Ca5Mn2Bi6 (Pbam)

The starting structure is that of Ca5Ga2Sb6 (Pbam), with Ga replaced by Mn, and Sb replaced by Bi.

Method
VASP relaxed the atoms and the lattice in PBE, with PBE PAW potentials (Ca_pv, Mn_pv, Bi), a 520 eV cutoff, Gaussian smearing of 0.1 eV and 2×2×6 k-points along the computed cell's own vectors. The spins are collinear and spin–orbit coupling is left out, so no moment has an orbital part. An atom's moment is the part within a sphere round it, so the atoms' moments needn't add up to the cell's. In a test, such moments on V to Ni lay typically 0.2 to 0.4 μB from measured ordered moments. In a test, a search of spin orders like the one below ended with antiparallel spins for three in four known antiferromagnets, and with parallel ones for seven in eight ferromagnets.

Computing times, on virtual CPUs of a shared Intel Xeon server
Method | k-points | Work | Runs | Total CPU time
PBE (VASP) | 2×2×6 | 1 cell of 26 atoms, relaxed | 4 | 7 h
A total includes any relaxation, mostly from another method's geometry, and further runs for band edges, spin states, other properties or references, whose cells and meshes can differ.

The PBE formation energy is against the pure elements, each relaxed by the same method, and has no fitted corrections. In a test on known compounds, such values lay typically 0.05 eV per atom from measured enthalpies, and over 0.18 in one case of ten. It doesn't show whether the crystal is stable against other compounds.

Structure
The crystal is orthorhombic, Pbam (No. 55), with a = 12.306 Å, b = 14.390 Å, c = 4.620 Å. These and the sites are of the conventional cell, and the computed one has 26 atoms.

Element | Site | Position | Spin moment in PBE (μB)
Ca | 4h | 0.1697, 0.0271, 1/2 | 0.03
Ca | 2d | 0, 1/2, 1/2 | 0.03
Ca | 4h | 0.4094, 0.2476, 1/2 | 0.02
Mn | 4g | 0.1715, 0.2131, 0 | 3.85
Bi | 4g | 0.4760, 0.3960, 0 | −0.06
Bi | 4h | 0.1645, 0.3228, 1/2 | −0.17
Bi | 4g | 0.3472, 0.0944, 0 | −0.06

Results
Net spin moment of the 26-atom cell: PBE gives 16.01 μB
Formation energy: PBE gives −0.458 eV/atom
Volume: PBE gives 31.47 Å³ per atom

In PBE the state given has parallel spins, and no gap or one of under 0.1 eV. Its spins started with sizes of 4 μB on Mn. The crystal was first relaxed from a start with parallel spins, and two other patterns of signs were then tried at that geometry. The first state is the one given. The nearest other had antiparallel spins that cancel, and lay 21 meV per atom of Mn above it. An order that wasn't tried may lie lower. The relaxation kept the symmetry of the atoms and their starting spins. Any distortions of under 0.02 Å were then averaged out.